Relaxed structures: Rb2Te

In Rb2Te, one Te atom in 8 was replaced by P, S or Se. All runs used one cell of 24 atoms, in which the atoms and the lattice relaxed.

P substituting for Te in Rb2Te (Fm-3m), 1 in 8, spin-polarized, relaxed in r2SCAN (VASP):
{"group": "Fm-3m", "cell": {"a": 17.016}, "sites": [["P", "4a", 0, 0, 0], ["Rb", "32f", 0.1221, 0.1221, 0.1221], ["Rb", "32f", 0.1254, 0.1254, 0.3746], ["Te", "4b", 0, 0, 0.5], ["Te", "24d", 0, 0.25, 0.25]]}

P substituting for Te in Rb2Te (Fm-3m), 1 in 8, spin-polarized, relaxed in PBEsol (Quantum ESPRESSO):
{"group": "Fm-3m", "cell": {"a": 16.76}, "sites": [["P", "4a", 0, 0, 0], ["Rb", "32f", 0.122, 0.122, 0.122], ["Rb", "32f", 0.1254, 0.1254, 0.3746], ["Te", "4b", 0, 0, 0.5], ["Te", "24d", 0, 0.25, 0.25]]}

S substituting for Te in Rb2Te (Fm-3m), 1 in 8, relaxed in r2SCAN (VASP):
{"group": "Fm-3m", "cell": {"a": 16.922}, "sites": [["Rb", "32f", 0.1195, 0.1195, 0.1195], ["Rb", "32f", 0.1258, 0.1258, 0.3742], ["S", "4a", 0, 0, 0], ["Te", "4b", 0, 0, 0.5], ["Te", "24d", 0, 0.25, 0.25]]}

S substituting for Te in Rb2Te (Fm-3m), 1 in 8, relaxed in PBEsol (Quantum ESPRESSO):
{"group": "Fm-3m", "cell": {"a": 16.679}, "sites": [["Rb", "32f", 0.1196, 0.1196, 0.1196], ["Rb", "32f", 0.1258, 0.1258, 0.3742], ["S", "4a", 0, 0, 0], ["Te", "4b", 0, 0, 0.5], ["Te", "24d", 0, 0.25, 0.25]]}

Se substituting for Te in Rb2Te (Fm-3m), 1 in 8, relaxed in r2SCAN (VASP):
{"group": "Fm-3m", "cell": {"a": 16.991}, "sites": [["Rb", "32f", 0.1214, 0.1214, 0.1214], ["Rb", "32f", 0.1255, 0.1255, 0.3745], ["Se", "4a", 0, 0, 0], ["Te", "4b", 0, 0, 0.5], ["Te", "24d", 0, 0.25, 0.25]]}

Se substituting for Te in Rb2Te (Fm-3m), 1 in 8, relaxed in PBEsol (Quantum ESPRESSO):
{"group": "Fm-3m", "cell": {"a": 16.744}, "sites": [["Rb", "32f", 0.1216, 0.1216, 0.1216], ["Rb", "32f", 0.1255, 0.1255, 0.3745], ["Se", "4a", 0, 0, 0], ["Te", "4b", 0, 0, 0.5], ["Te", "24d", 0, 0.25, 0.25]]}
